Computed properties of LiMgPtP (F-43m)

This crystal was derived from LiMgPtSb (F-43m) by replacing Sb by P.

Structure relaxed by PBEsol in our DFT code. Relaxed separately: the hybrid HSE06 (our DFT code), the machine-learned potential PET-MAD-S 1.6 and TM (VASP).

Computing times, on virtual CPUs of a shared AMD EPYC server
Method | k-points | One run
PBEsol (our DFT code) | 11×11×11 | 14 s on 1 CPU
r2SCAN (our DFT code) | 11×11×11 | 17 s on 1 CPU
TM (VASP) | 11×11×11 | not given
HSE06 (our DFT code) | 9×9×9 | 43 s on 4 CPUs
RPA@r2SCAN (VASP) | n/a | not given
PET-MAD-S 1.6 | n/a | under 1 s on 1 CPU
One run is the wall time to compute the 4-atom cell from scratch, at fixed geometry with those k-points, plus any analysis of its bands, orbitals and charges, which differs between methods. The RPA's time for a cell covers about twenty starts of its program, on the primitive cell and several k-meshes, which count as one run.

A machine-learned potential finds that this structure, once disturbed, distorts and gains at least 136 meV per atom. The formation energy's elemental references include orthorhombic P. HSE06 tends to make a metal's bands too wide and its moments too large, so a GGA is often nearer to measurement. TM is Tao and Mo's meta-GGA, which comes from an expansion of the density matrix. The density of states is a broadened average over interpolated bands, and can be 20% or more from the value at the Fermi level itself.

The crystal is cubic (F-43m). Its primitive cell in fractional coordinates:
a, b, c = 4.301, 4.301, 4.301 Å; α, β, γ = 60°, 60°, 60°
Li 0 0 0
Mg 0.75 0.75 0.75
P 0.25 0.25 0.25
Pt 0.5 0.5 0.5

Formation energy (eV/atom): PBEsol gives −0.583, HSE06 gives −0.657, PET-MAD-S 1.6 gives −0.631, TM gives −0.506
Volume per atom (Å³): PBEsol gives 14.06, HSE06 gives 14.10, PET-MAD-S 1.6 gives 14.19, TM gives 13.94
Bulk modulus (GPa): PET-MAD-S 1.6 gives 92
Density of states at E_F (states/eV per atom): PBEsol gives 0.13, HSE06 gives 0.08, TM gives 0.12
Highest phonon at Γ (cm⁻¹): PBEsol gives 363, HSE06 gives 361, PET-MAD-S 1.6 gives 361

It has no band gap in PBEsol. It has none in HSE06 either.

At 0 K, PBEsol finds it unstable, with imaginary vibration at the zone centre (down to 74i cm⁻¹). The RPA's numerical error is about 5 meV per atom in a crystal with a clear gap and 15 in one without, or at times three times that, so it doesn't resolve smaller differences. In RPA@r2SCAN (VASP), at the PBEsol geometry and so with some strain energy, this crystal's formation energy from the elements is −0.562 eV/atom.